Relaxed structures: Rh3Ga2Al2

In Rh3Ga2Al2, one Al atom in 8 was replaced by Zn, Sn or Pb. All runs used one cell of 28 atoms, in which the atoms and the lattice relaxed.

Rh3Ga2Al2 (R-3m), relaxed in PBEsol:
{"group": "R-3m", "cell": {"a": 4.178, "c": 20.241}, "sites": [["Al", "6c", 0, 0, 0.38], ["Ga", "6c", 0, 0, 0.1287], ["Rh", "3a", 0, 0, 0], ["Rh", "6c", 0, 0, 0.2526]]}

Rh3Ga2Al2 (R-3m), relaxed in HSE06:
{"group": "R-3m", "cell": {"a": 4.177, "c": 20.309}, "sites": [["Al", "6c", 0, 0, 0.3796], ["Ga", "6c", 0, 0, 0.1286], ["Rh", "3a", 0, 0, 0], ["Rh", "6c", 0, 0, 0.2531]]}

Zn substituting for Al in Rh3Ga2Al2 (R-3m), 1 in 8, relaxed in r2SCAN:
{"group": "R3m", "cell": {"a": 8.379, "c": 20.288}, "sites": [["Al", "3a", 0, 0, 0.879], ["Al", "9b", 0.0003, 0.5001, 0.8792], ["Al", "9b", 0.1667, 0.3334, 0.4541], ["Ga", "3a", 0, 0, 0.3711], ["Ga", "3a", 0, 0, 0.6286], ["Ga", "9b", 0.1668, 0.3336, 0.7055], ["Ga", "9b", 0.1673, 0.3346, 0.9617], ["Rh", "3a", 0, 0, 0.2473], ["Rh", "3a", 0, 0, 0.5009], ["Rh", "3a", 0, 0, 0.7521], ["Rh", "9b", 0.0015, 0.5008, 0.5002], ["Rh", "9b", 0.1668, 0.3336, 0.5817], ["Rh", "9b", 0.1687, 0.3374, 0.0853], ["Zn", "3a", 0, 0, 0.118]]}

Zn substituting for Al in Rh3Ga2Al2 (R-3m), 1 in 8, relaxed in PBEsol:
{"group": "R3m", "cell": {"a": 8.363, "c": 20.203}, "sites": [["Al", "3a", 0, 0, 0.3796], ["Al", "9b", 0.0004, 0.5002, 0.3797], ["Al", "9b", 0.1667, 0.3335, 0.9536], ["Ga", "3a", 0, 0, 0.1287], ["Ga", "3a", 0, 0, 0.871], ["Ga", "9b", 0.1672, 0.3344, 0.2054], ["Ga", "9b", 0.1673, 0.3347, 0.4618], ["Rh", "3a", 0, 0, 0.0008], ["Rh", "3a", 0, 0, 0.2523], ["Rh", "3a", 0, 0, 0.747], ["Rh", "9b", 0.0013, 0.5006, 0.0002], ["Rh", "9b", 0.1668, 0.3337, 0.0814], ["Rh", "9b", 0.1686, 0.3373, 0.5856], ["Zn", "3a", 0, 0, 0.6177]]}

Zn substituting for Al in Rh3Ga2Al2 (R-3m), 1 in 8, relaxed in HSE06:
{"group": "R3m", "cell": {"a": 8.371, "c": 20.259}, "sites": [["Al", "3a", 0, 0, 0.3792], ["Al", "9b", 0.0007, 0.5003, 0.3792], ["Al", "9b", 0.1668, 0.3336, 0.954], ["Ga", "3a", 0, 0, 0.1285], ["Ga", "3a", 0, 0, 0.8712], ["Ga", "9b", 0.1669, 0.3339, 0.2057], ["Ga", "9b", 0.167, 0.3341, 0.4616], ["Rh", "3a", 0, 0, 0.0011], ["Rh", "3a", 0, 0, 0.2527], ["Rh", "3a", 0, 0, 0.7468], ["Rh", "9b", 0.0021, 0.501, 0.0003], ["Rh", "9b", 0.1667, 0.3335, 0.081], ["Rh", "9b", 0.1695, 0.3391, 0.5858], ["Zn", "3a", 0, 0, 0.6173]]}

Sn substituting for Al in Rh3Ga2Al2 (R-3m), 1 in 8, relaxed in r2SCAN:
{"group": "R3m", "cell": {"a": 8.435, "c": 20.379}, "sites": [["Al", "3a", 0, 0, 0.8806], ["Al", "9b", 0.0003, 0.5001, 0.1215], ["Al", "9b", 0.1682, 0.3364, 0.2141], ["Ga", "3a", 0, 0, 0.3701], ["Ga", "3a", 0, 0, 0.6282], ["Ga", "9b", 0.0134, 0.5067, 0.3704], ["Ga", "9b", 0.1672, 0.3344, 0.9619], ["Rh", "3a", 0, 0, 0.2467], ["Rh", "3a", 0, 0, 0.5006], ["Rh", "3a", 0, 0, 0.7537], ["Rh", "9b", 0.0041, 0.5021, 0.5006], ["Rh", "9b", 0.1671, 0.3342, 0.5813], ["Rh", "9b", 0.1714, 0.3428, 0.0855], ["Sn", "3a", 0, 0, 0.1144]]}

Sn substituting for Al in Rh3Ga2Al2 (R-3m), 1 in 8, relaxed in PBEsol:
{"group": "R3m", "cell": {"a": 8.42, "c": 20.288}, "sites": [["Al", "3a", 0, 0, 0.3812], ["Al", "9b", 0.0001, 0.5001, 0.621], ["Al", "9b", 0.1681, 0.3361, 0.7145], ["Ga", "3a", 0, 0, 0.1283], ["Ga", "3a", 0, 0, 0.87], ["Ga", "9b", 0.013, 0.5065, 0.8703], ["Ga", "9b", 0.1671, 0.3341, 0.462], ["Rh", "3a", 0, 0, 0.0006], ["Rh", "3a", 0, 0, 0.2538], ["Rh", "3a", 0, 0, 0.7464], ["Rh", "9b", 0.004, 0.502, 0.0006], ["Rh", "9b", 0.1671, 0.3341, 0.0811], ["Rh", "9b", 0.1715, 0.3431, 0.5857], ["Sn", "3a", 0, 0, 0.6139]]}

Sn substituting for Al in Rh3Ga2Al2 (R-3m), 1 in 8, relaxed in HSE06:
{"group": "R3m", "cell": {"a": 8.417, "c": 20.361}, "sites": [["Al", "3a", 0, 0, 0.3804], ["Al", "9b", 0.0003, 0.5002, 0.6214], ["Al", "9b", 0.1682, 0.3364, 0.7143], ["Ga", "3a", 0, 0, 0.1282], ["Ga", "3a", 0, 0, 0.8701], ["Ga", "9b", 0.0135, 0.5068, 0.8702], ["Ga", "9b", 0.1673, 0.3346, 0.4621], ["Rh", "3a", 0, 0, 0.0007], ["Rh", "3a", 0, 0, 0.2542], ["Rh", "3a", 0, 0, 0.746], ["Rh", "9b", 0.0041, 0.5021, 0.0005], ["Rh", "9b", 0.1672, 0.3344, 0.0806], ["Rh", "9b", 0.1713, 0.3426, 0.5863], ["Sn", "3a", 0, 0, 0.6144]]}

Pb substituting for Al in Rh3Ga2Al2 (R-3m), 1 in 8, relaxed in r2SCAN:
{"group": "R3m", "cell": {"a": 8.472, "c": 20.374}, "sites": [["Al", "3a", 0, 0, 0.3811], ["Al", "9b", 0.0003, 0.5001, 0.6223], ["Al", "9b", 0.1686, 0.3372, 0.7144], ["Ga", "3a", 0, 0, 0.1279], ["Ga", "3a", 0, 0, 0.8693], ["Ga", "9b", 0.0204, 0.5102, 0.8701], ["Ga", "9b", 0.1675, 0.335, 0.4618], ["Pb", "3a", 0, 0, 0.6096], ["Rh", "3a", 0, 0, 0.0016], ["Rh", "3a", 0, 0, 0.2543], ["Rh", "3a", 0, 0, 0.746], ["Rh", "9b", 0.0062, 0.5031, 0.001], ["Rh", "9b", 0.1673, 0.3346, 0.0818], ["Rh", "9b", 0.1748, 0.3496, 0.5854]]}

Pb substituting for Al in Rh3Ga2Al2 (R-3m), 1 in 8, relaxed in PBEsol:
{"group": "R3m", "cell": {"a": 8.456, "c": 20.281}, "sites": [["Al", "3a", 0, 0, 0.8817], ["Al", "9b", 0.1667, 0.3333, 0.4551], ["Al", "9b", 0.1683, 0.3366, 0.2148], ["Ga", "3a", 0, 0, 0.3692], ["Ga", "3a", 0, 0, 0.628], ["Ga", "9b", 0.0195, 0.5098, 0.3701], ["Ga", "9b", 0.1673, 0.3345, 0.962], ["Pb", "3a", 0, 0, 0.1092], ["Rh", "3a", 0, 0, 0.2458], ["Rh", "3a", 0, 0, 0.5016], ["Rh", "3a", 0, 0, 0.7544], ["Rh", "9b", 0.006, 0.503, 0.5009], ["Rh", "9b", 0.1672, 0.3345, 0.5816], ["Rh", "9b", 0.1749, 0.3497, 0.0857]]}

Pb substituting for Al in Rh3Ga2Al2 (R-3m), 1 in 8, relaxed in HSE06:
{"group": "R3m", "cell": {"a": 8.453, "c": 20.353}, "sites": [["Al", "3a", 0, 0, 0.8808], ["Al", "9b", 0.0003, 0.5001, 0.122], ["Al", "9b", 0.1685, 0.337, 0.2146], ["Ga", "3a", 0, 0, 0.3695], ["Ga", "3a", 0, 0, 0.6278], ["Ga", "9b", 0.02, 0.51, 0.3699], ["Ga", "9b", 0.1674, 0.3348, 0.962], ["Pb", "3a", 0, 0, 0.11], ["Rh", "3a", 0, 0, 0.2456], ["Rh", "3a", 0, 0, 0.5016], ["Rh", "3a", 0, 0, 0.7547], ["Rh", "9b", 0.0061, 0.5031, 0.5009], ["Rh", "9b", 0.1674, 0.3348, 0.581], ["Rh", "9b", 0.1745, 0.3489, 0.0863]]}
